Relaxed structures: Ba2PdO3

Films of Ba2PdO3 with (001) faces were cut to different thicknesses. Each has the bulk's composition, and bare surfaces. The in-plane lattice was held at the bulk's, and all atoms relaxed.

Ba2PdO3 (Immm), relaxed in r2SCAN (VASP):
{"group": "Immm", "cell": {"a": 3.844, "b": 4.104, "c": 13.315}, "sites": [["Ba", "4i", 0, 0, 0.3545], ["O", "2d", 0, 0.5, 0], ["O", "4i", 0, 0, 0.1547], ["Pd", "2a", 0, 0, 0]]}

The (001) surface of Ba2PdO3 (Immm), 6.6 Å film, relaxed in r2SCAN (VASP):
6
Lattice="3.8441 0 0 -0.0001 4.104 0 0 0 17.1021" pbc="T T F"
O 1.922 2.052 6.495
Ba 0 0 6.597
O 1.922 0 8.551
Pd 1.922 2.052 8.551
Ba 0 0 10.506
O 1.922 2.052 10.607

The (001) surface of Ba2PdO3 (Immm), 6.6 Å film, relaxed in PBEsol (Quantum ESPRESSO):
6
Lattice="3.8226 0 0 0 4.0832 0 0 0 17.1021" pbc="T T F"
O 1.911 2.042 6.503
Ba 0 0 6.613
O 1.911 0 8.551
Pd 1.911 2.042 8.551
Ba 0 0 10.489
O 1.911 2.042 10.599

The (001) surface of Ba2PdO3 (Immm), 13.2 Å film, relaxed in r2SCAN (VASP):
12
Lattice="3.8441 0 0 -0.0001 4.104 0 0 0 23.7137" pbc="T T F"
O 1.922 2.052 6.49
Ba 0 0 6.564
O 1.922 0 8.444
Pd 1.922 2.052 8.536
Ba 0 0 10.459
O 1.922 2.052 10.61
O 0 0 13.104
Ba 1.922 2.052 13.255
Pd 0 0 15.178
O 0 2.052 15.27
O 0 0 17.223
Ba 1.922 2.052 17.15

The (001) surface of Ba2PdO3 (Immm), 13.2 Å film, relaxed in PBEsol (Quantum ESPRESSO):
12
Lattice="3.8226 0 0 0 4.0832 0 0 0 23.7137" pbc="T T F"
O 1.911 2.042 6.529
Ba 0 0 6.595
O 1.911 0 8.442
Pd 1.911 2.042 8.567
Ba 0 0 10.464
O 1.911 2.042 10.631
O 0 0 13.083
Ba 1.911 2.042 13.249
Pd 0 0 15.146
O 0 2.042 15.272
Ba 1.911 2.042 17.119
O 0 0 17.184

The (001) surface of Ba2PdO3 (Immm), 19.8 Å film, relaxed in r2SCAN (VASP):
18
Lattice="3.8441 0 0 -0.0001 4.104 0 0 0 30.3252" pbc="T T F"
Ba 0 0 6.534
O 1.922 2.052 6.457
O 1.922 0 8.42
Pd 1.922 2.052 8.502
Ba 0 0 10.435
O 1.922 2.052 10.574
O 0 0 13.097
Ba 1.922 2.052 13.228
Pd 0 0 15.163
O 0 2.052 15.163
Ba 1.922 2.052 17.097
O 0 0 17.228
O 1.922 2.052 19.751
Ba 0 0 19.89
Pd 1.922 2.052 21.823
O 1.922 0 21.905
Ba 0 0 23.791
O 1.922 2.052 23.868

The (001) surface of Ba2PdO3 (Immm), 19.8 Å film, relaxed in PBEsol (Quantum ESPRESSO):
18
Lattice="3.8226 0 0 0 4.0832 0 0 0 30.3252" pbc="T T F"
O 1.911 2.042 6.522
Ba 0 0 6.595
O 1.911 0 8.45
Pd 1.911 2.042 8.56
Ba 0 0 10.47
O 1.911 2.042 10.619
O 0 0 13.106
Ba 1.911 2.042 13.245
Pd 0 0 15.163
O 0 2.042 15.163
Ba 1.911 2.042 17.08
O 0 0 17.219
O 1.911 2.042 19.706
Ba 0 0 19.855
Pd 1.911 2.042 21.765
O 1.911 0 21.876
Ba 0 0 23.73
O 1.911 2.042 23.803
